Crystal record: BaZn2Bi2 (I4/mmm)

The starting structure is a calculated one from the Alexandria database (agm002950611).

How was it computed?
We optimised the atoms and lattice with plane-wave r2SCAN in our DFT code, keeping the symmetry. For comparison we relaxed it with PBEsol (our DFT code), the machine-learned potential SevenNet-l3i5 and the hybrid HSE06 (our DFT code).

Computing times, on virtual CPUs of a shared AMD EPYC server
Method | k-points | One run
r2SCAN (our DFT code) | 8×8×8 | 43 s on 1 CPU
r2SCAN (VASP) | 8×8×8 | not given
PBEsol (our DFT code) | 8×8×8 | 27 s on 1 CPU
MS-B86bl (VASP) | 8×8×8 | not given
r2SCAN+D4 (our DFT code) | 8×8×8 | 27 s on 1 CPU
HSE06 (our DFT code) | 8×8×8 | 38 s on 8 CPUs
SevenNet-l3i5 | n/a | under 1 s on 1 CPU
One run is the wall time to compute the 5-atom cell from scratch, at fixed geometry with those k-points, plus any analysis of its bands, orbitals and charges, which differs between methods.

HSE06 tends to make a metal's bands too wide and its moments too large, so a GGA is often nearer to measurement. The density of states is a broadened average over interpolated bands, and can be 20% or more from the value at the Fermi level itself.

Where are the atoms?
data_BaZn2Bi2
_symmetry_space_group_name_H-M 'I4/mmm'
_symmetry_Int_Tables_number 139
_cell_length_a 5.079
_cell_length_b 5.079
_cell_length_c 11.005
_cell_angle_alpha 90
_cell_angle_beta 90
_cell_angle_gamma 90
loop_
_atom_site_label
_atom_site_fract_x
_atom_site_fract_y
_atom_site_fract_z
Zn1 0 0 0.3893
Ba1 0 0 0
Bi1 0 0.5 0.25

What does the calculation predict?
Property | Method and value
Formation energy (eV/atom) | r2SCAN gives −0.450, PBEsol gives −0.404, SevenNet-l3i5 gives −0.401, HSE06 gives −0.460
Bulk modulus (GPa) | PBEsol gives 47, HSE06 gives 43
Density of states within 0.4 eV of E_F (states/eV per atom) | r2SCAN gives 0.25, PBEsol gives 0.28, HSE06 gives 0.23

What is known of its stability?
At 0 K, PBEsol finds no imaginary vibration at the zone centre, though SevenNet-l3i5 finds almost no stiffness against one strain.